Orthorhombic Pb2CdSnSe4 from first principles

Pb2CdSnSe4 was built from Pb2CdSnTe4 (Cmmm; itself made from PbTe by substitution) by replacing Te by Se.

Method
Structure relaxed by r2SCAN in the program VASP. Relaxed separately: PBEsol (GPAW) and the machine-learned potential PET-MAD-S 1.6.

Computing times, on virtual CPUs of a shared Intel Xeon server
Method | k-points | One run
r2SCAN (VASP) | 4×4×6 | not given
PBEsol (GPAW) | 4×4×6 | 2.3 min on 2 CPUs
rSCAN (GPAW) | 4×4×6 | 4.3 min on 4 CPUs
rMS-RPBEl (VASP) | 4×4×6 | not given
PET-MAD-S 1.6 | n/a | under 1 s on 1 CPU
One run is the wall time to compute the 8-atom cell from scratch, at fixed geometry with those k-points, plus any analysis of its bands, orbitals and charges, which differs between methods.

A machine-learned potential finds that this structure, once disturbed, distorts and gains at least 14 meV per atom. Spin-orbit coupling is left out of the properties listed below, though the crystal holds Pb. Optical values are for the mean permittivity over polarisations, from direct transitions, broadened by 0.1 eV or more, and lack excitons, local fields and phonons. They have a k-mesh of their own (8×8×10), which can leave them a few per cent off. The onset of absorption is not the band gap. In tests on known crystals, it was typically 23% too low in PBEsol and 8% too low in r2SCAN. In tests on known crystals, the index and extinction at 193 nm were typically 0.1 off, and at times 0.6. A method whose gap is too narrow can find absorption in a crystal that is really transparent at that wavelength.

Structure
The crystal is orthorhombic (Cmmm). Its primitive cell in POSCAR format:
Pb2CdSnSe4
1.0
4.2605 -6.0264 0
4.2605 6.0264 0
0 0 4.275
Cd Sn Se Pb
1 1 4 2
Direct
0.5 0.5 0.5
0 0 0.5
0.7391 0.7391 0
0.2563 0.7437 0.5
0.7437 0.2563 0.5
0.2609 0.2609 0
0.5 0 0
0 0.5 0

Cd has 6 Se at 2.94 to 2.95 Å; Sn has 6 Se at 3.08 to 3.09 Å; Pb has 6 Se at 3.01 to 3.02 Å.

Stability
At 0 K, PBEsol finds no imaginary vibration at the zone centre, though PET-MAD-S 1.6 finds it unstable, with imaginary vibration at the zone centre (down to 33i cm⁻¹).

Properties
Property | r2SCAN | PBEsol | PET-MAD-S 1.6
Band gap (eV) | 0.02 | 0.00 | n/a
Formation energy (eV/atom) | −0.573 | −0.464 | −0.583
Volume per atom (Å³) | 27.44 | 26.34 | 27.47
Onset of strong absorption (10 per μm), in eV | 1.44 | n/a | n/a
Reflectance at 589 nm (%) | 48.1 | 54.6 | n/a
Refractive index at 589 nm | 4.77 | 5.22 | n/a
Extinction coefficient at 193 nm | 1.48 | 1.55 | n/a
Bulk modulus (GPa) | n/a | n/a | 51
Highest TO phonon at Γ (cm⁻¹) | n/a | 160 | 156